CBr3F3Ge (C2/m)

CBr3F3Ge was derived from CCl3F3Si (C2/m) by replacing Si by Ge, then replacing Cl by Br.

We optimised the atoms and lattice with plane-wave HSE06+D3 in VASP, keeping the symmetry. For comparison we relaxed it with r2SCAN+D3(BJ) (our DFT code) and the machine-learned potential SevenNet-l3i5+D3(BJ).

Computing times, on virtual CPUs of a shared AMD EPYC server
Method | k-points | One run
HSE06+D3 (VASP) | 2×2×3 | not given
r2SCAN+D3(BJ) (our DFT code) | 3×3×4 | 72 s on 1 CPU
r2SCAN+D3(BJ)-ATM (our DFT code) | 3×3×4 | 1.8 min on 4 CPUs
HSEsol (our DFT code) | 2×2×3 | 2.7 min on 1 CPU
HSE06+BSE (VASP) | 3×3×4 | not given
SevenNet-l3i5+D3(BJ) | n/a | under 1 s on 1 CPU
One run is the wall time to compute the 16-atom cell from scratch, at fixed geometry with those k-points, plus any analysis of its bands, orbitals and charges, which differs between methods. Semilocal runs correct the energies, forces and stresses of HSE06+D3 (VASP) and HSEsol (our DFT code) for a coarse k-mesh, and a single run's time leaves them out. The time of a method with +BSE in its name includes its semilocal bands and screening, but not the run whose gap it borrows.

The formation energy's elemental references include the Br2 molecule and diamond-cubic C. HSE06+D3 (VASP): In tests on layered crystals, this functional mostly had a layer's own lattice within 1%, but put the layers 2 to 3% too far apart. The HSE06+D3 k-mesh is coarse, which can put its gap about 0.05 eV off.

The crystal is monoclinic (C2/m). Its primitive cell in extended XYZ format, in Å:
16
Lattice="6.2866 -4.8506 0.0647 6.2866 4.8506 0.0647 -0.1864 0 6.8759" pbc="T T T"
C 8.095 0 1.995
C 4.292 0 5.01
F 4.873 1.085 4.478
F 4.873 -1.085 4.478
F 7.831 0 0.674
F 7.514 1.085 2.527
F 4.555 0 6.331
F 7.514 -1.085 2.527
Ge 2.303 0 4.67
Ge 10.084 0 2.335
Br 1.968 0 2.427
Br 4.669 2.982 1.325
Br 7.718 -2.982 5.681
Br 7.718 2.982 5.681
Br 10.419 0 4.579
Br 4.669 -2.982 1.325

Method | Band gap (eV) | Formation energy (eV/atom) | Volume per atom (Å³) | Harmonic-mean electron mass (m_e)
HSE06+D3 | 4.91 | n/a | 26.22 | 1.788
r2SCAN+D3(BJ) | 3.87 | −1.282 | 24.47 | 1.800
SevenNet-l3i5+D3(BJ) | n/a | −1.196 | 24.84 | n/a

In HSE06+D3 the gap is direct. Local-orbital LDA in the program SIESTA disagrees on the volume per atom, giving 20.93 Å³. Excitons were added by the Bethe-Salpeter equation (HSE06+BSE, in VASP), on r2SCAN bands moved rigidly to the gap of HSE06+D3. In tests, such excitons' binding energies lay 10 to 90% above those of published calculations. The ions are held still. In a polar crystal their screening weakens the real binding, at times severalfold if it is well under 1 eV. HSE06's gap is often 1 to 3 eV too narrow in a wide-gap crystal, and about 1 eV in a thin film, which puts the excitons too low by as much, and an index up to 15% too high. In HSE06+BSE, the lowest direct exciton's binding energy is 2.40 eV and the lowest bright exciton's energy is 3.01 eV. The binding energy counts from the smallest direct gap, and that exciton is dark or weak.

At 0 K, rVV10 in our DFT code finds a vibration that is very soft or unstable.